Relaxed structures: Na3SbS4

In Na3SbS4, every S atom was replaced by O, Se or Te. Each began in the structure of Na3SbS4, and the atoms and the lattice relaxed within its symmetry.

Na3SbS4 (I-43m), relaxed in PBEsol (VASP):
{"group": "I-43m", "cell": {"a": 7.112}, "sites": [["Na", "6b", 0, 0, 0.5], ["S", "8c", 0.1913, 0.1913, 0.8087], ["Sb", "2a", 0, 0, 0]]}

Na3SbS4 (I-43m), relaxed in PBEsol+D3(BJ) (GPAW):
{"group": "I-43m", "cell": {"a": 6.933}, "sites": [["Na", "6b", 0, 0, 0.5], ["S", "8c", 0.1953, 0.1953, 0.8047], ["Sb", "2a", 0, 0, 0]]}

Na3SbO4 (I-43m), unstable to distortion according to a learned potential, relaxed in PBEsol (VASP):
{"group": "I-43m", "cell": {"a": 6.004}, "sites": [["Na", "6b", 0, 0, 0.5], ["O", "8c", 0.1837, 0.1837, 0.8163], ["Sb", "2a", 0, 0, 0]]}

Na3SbO4 (I-43m), unstable to distortion according to a learned potential, relaxed in PBEsol+D3(BJ) (GPAW):
{"group": "I-43m", "cell": {"a": 5.878}, "sites": [["Na", "6b", 0, 0, 0.5], ["O", "8c", 0.1858, 0.1858, 0.8142], ["Sb", "2a", 0, 0, 0]]}

Na3SbSe4 (I-43m), relaxed in PBEsol (VASP):
{"group": "I-43m", "cell": {"a": 7.412}, "sites": [["Na", "6b", 0, 0, 0.5], ["Sb", "2a", 0, 0, 0], ["Se", "8c", 0.1951, 0.1951, 0.8049]]}

Na3SbSe4 (I-43m), relaxed in PBEsol+D3(BJ) (GPAW):
{"group": "I-43m", "cell": {"a": 7.21}, "sites": [["Na", "6b", 0, 0, 0.5], ["Sb", "2a", 0, 0, 0], ["Se", "8c", 0.1996, 0.1996, 0.8004]]}

Na3SbSe4 (I-43m), relaxed in r2SCAN (VASP):
{"group": "I-43m", "cell": {"a": 7.473}, "sites": [["Na", "6b", 0, 0, 0.5], ["Sb", "2a", 0, 0, 0], ["Se", "8c", 0.1925, 0.1925, 0.8075]]}

Na3SbTe4 (I-43m), relaxed in PBEsol+D3(BJ) (GPAW):
{"group": "I-43m", "cell": {"a": 7.664}, "sites": [["Na", "6b", 0, 0, 0.5], ["Sb", "2a", 0, 0, 0], ["Te", "8c", 0.2065, 0.2065, 0.7935]]}

Na3SbTe4 (I-43m), relaxed in r2SCAN (VASP):
{"group": "I-43m", "cell": {"a": 8.07}, "sites": [["Na", "6b", 0, 0, 0.5], ["Sb", "2a", 0, 0, 0], ["Te", "8c", 0.1955, 0.1955, 0.8045]]}

Na3SbSe4 (I-43m), held on the lattice of Na3SbS4, relaxed in PBEsol (VASP):
{"group": "I-43m", "cell": {"a": 7.112}, "sites": [["Na", "6b", 0, 0, 0.5], ["Sb", "2a", 0, 0, 0], ["Se", "8c", 0.2025, 0.2025, 0.7975]]}

Na3SbSe4 (I-43m), held on the lattice of Na3SbS4, relaxed in PBEsol+D3(BJ) (GPAW):
{"group": "I-43m", "cell": {"a": 6.932}, "sites": [["Na", "6b", 0, 0, 0.5], ["Sb", "2a", 0, 0, 0], ["Se", "8c", 0.2064, 0.2064, 0.7936]]}
